Relaxed structures: LiTiSi2O6

Films of LiTiSi2O6 were cut with (001) or (110) faces. Each has the bulk's composition, and bare surfaces. The in-plane lattice was held at the bulk's, and all atoms relaxed.

The (110) surface of LiTiSi2O6 (C2/c), 12.6 Å film, spin-polarized, relaxed in r2SCAN:
40
Lattice="5.2721 0.0124 0 -1.6488 6.3163 0 0 0 25.2886" pbc="T T F"
O 4.575 1.646 6.504
O 3.262 5.18 6.865
Ti 3.903 3.345 7.066
Si 4.726 0.357 7.462
O 2.285 2.683 7.879
O 3.305 0.25 8.336
Li 1.497 4.451 8.4
O 0.677 0.61 8.533
O -0.279 3.577 8.641
Si 2.124 1.335 8.754
Si -0.495 3.904 10.196
O 2.16 1.641 10.34
O 3.408 4.782 10.381
O 0.8 4.848 10.502
Li 0.374 0.844 10.935
O -0.513 2.656 11.25
Si 2.147 4.959 11.407
O 3.925 0.109 12.018
Ti 2.996 1.849 12.076
O 2.127 3.716 12.46
O 1.212 1.025 12.828
Ti 0.342 2.892 13.213
O -0.586 4.632 13.27
Si -0.458 6.098 13.882
O 3.852 2.085 14.038
Li 2.964 3.896 14.354
O 0.89 6.21 14.787
O 1.179 3.1 14.949
O 3.554 6.288 14.908
Si 3.834 0.837 15.093
Si 1.215 3.406 16.534
O 3.618 1.164 16.647
O 2.662 4.131 16.756
Li 1.841 0.29 16.888
O 0.033 4.491 16.952
O 1.053 2.057 17.409
Si 3.885 4.396 17.826
Ti 4.708 1.408 18.223
O 3.7 5.889 18.423
O 4.035 3.107 18.785

The (110) surface of LiTiSi2O6 (C2/c), 12.6 Å film, spin-polarized, relaxed in PBEsol:
40
Lattice="5.2608 0 0 -1.6602 6.3235 0 0 0 25.2886" pbc="T T F"
O 4.529 1.719 6.48
O 3.251 5.231 6.822
Ti 3.858 3.403 7.071
Si 4.694 0.407 7.424
O 2.263 2.744 7.878
O 3.263 0.271 8.287
Li 1.455 4.512 8.431
O 0.643 0.671 8.518
O -0.323 3.618 8.624
Si 2.104 1.376 8.749
Si -0.498 3.922 10.204
O 2.156 1.652 10.341
O 3.437 4.856 10.419
O 0.841 4.834 10.45
Li 0.367 0.845 10.929
O -0.524 2.655 11.238
Si 2.145 4.973 11.43
O 3.889 0.116 12.06
Ti 2.98 1.862 12.093
O 2.118 3.717 12.474
O 1.203 1.018 12.815
Ti 0.34 2.873 13.196
O -0.569 4.619 13.229
Si -0.485 6.086 13.858
O 3.844 2.08 14.05
Li 2.954 3.89 14.359
O 0.819 6.224 14.838
O 1.164 3.083 14.948
O 3.484 6.203 14.87
Si 3.818 0.813 15.085
Si 1.216 3.359 16.54
O 3.643 1.117 16.664
O 2.678 4.064 16.77
Li 1.866 0.223 16.858
O 0.057 4.464 17.002
O 1.057 1.991 17.41
Si 3.887 4.328 17.864
Ti 4.724 1.332 18.217
O 3.67 5.828 18.467
O 4.052 3.016 18.808

The (110) surface of LiTiSi2O6 (C2/c), 12.6 Å film, spin-polarized, relaxed in r2SCAN+D3(BJ):
40
Lattice="5.2549 0.015 0 -1.6402 6.2893 0 0 0 25.2886" pbc="T T F"
O 4.585 1.637 6.519
O 3.271 5.158 6.879
Ti 3.913 3.332 7.079
Si 4.724 0.355 7.484
O 2.291 2.672 7.885
O 3.305 0.244 8.356
Li 1.521 4.435 8.429
O 0.681 0.603 8.567
O -0.25 3.566 8.652
Si 2.128 1.333 8.771
Si -0.5 3.895 10.2
O 2.164 1.654 10.351
O 3.363 4.742 10.356
O 0.763 4.869 10.536
Li 0.383 0.842 10.932
O -0.506 2.645 11.249
Si 2.131 4.947 11.413
O 3.937 0.119 12.024
Ti 2.995 1.85 12.085
O 2.112 3.707 12.466
O 1.218 1.016 12.823
Ti 0.335 2.872 13.204
O -0.607 4.604 13.265
Si -0.441 6.065 13.876
O 3.836 2.078 14.04
Li 2.947 3.881 14.357
O 0.927 6.143 14.753
O 1.166 3.069 14.938
O 3.582 6.285 14.932
Si 3.83 0.828 15.089
Si 1.202 3.39 16.517
O 3.58 1.157 16.636
O 2.649 4.119 16.722
Li 1.809 0.288 16.86
O 0.026 4.479 16.933
O 1.04 2.05 17.404
Si 3.861 4.383 17.804
Ti 4.672 1.406 18.209
O 3.674 5.869 18.41
O 4 3.101 18.77

The (110) surface of LiTiSi2O6 (C2/c), 12.6 Å film, spin-polarized, relaxed in HSE06:
40
Lattice="5.3372 0.0079 0 -1.6747 6.329 0 0 0 25.2886" pbc="T T F"
O 4.564 1.55 6.473
O 3.264 5.071 6.805
Ti 3.903 3.244 7.071
Si 4.748 0.24 7.4
O 2.297 2.579 7.908
O 3.329 0.13 8.286
O 0.68 0.484 8.415
Li 1.442 4.31 8.387
Si 2.119 1.187 8.705
O -0.336 3.452 8.658
Si -0.511 3.825 10.205
O 2.134 1.435 10.308
O 3.469 4.712 10.379
O 0.832 4.724 10.451
Li 0.354 0.827 11.056
O -0.547 2.63 11.324
Si 2.176 4.88 11.359
O 3.963 0.02 11.962
Ti 3.007 1.754 11.986
O 2.147 3.634 12.414
O 1.228 1.112 12.874
Ti 0.369 2.992 13.303
O -0.587 4.726 13.327
Si -0.475 6.195 13.929
O 3.923 2.116 13.965
Li 3.022 3.919 14.233
O 2.543 0.022 14.837
O 5.244 0.042 14.91
O 1.242 3.311 14.981
Si 3.886 0.921 15.083
O 3.712 1.294 16.631
Si 1.257 3.559 16.583
Li 1.934 0.436 16.902
O 2.695 4.262 16.873
O 0.047 4.617 17.002
O 1.079 2.168 17.381
Si 3.965 4.515 17.888
Ti 4.81 1.51 18.217
O -1.562 6.004 18.484
O 4.149 3.204 18.816
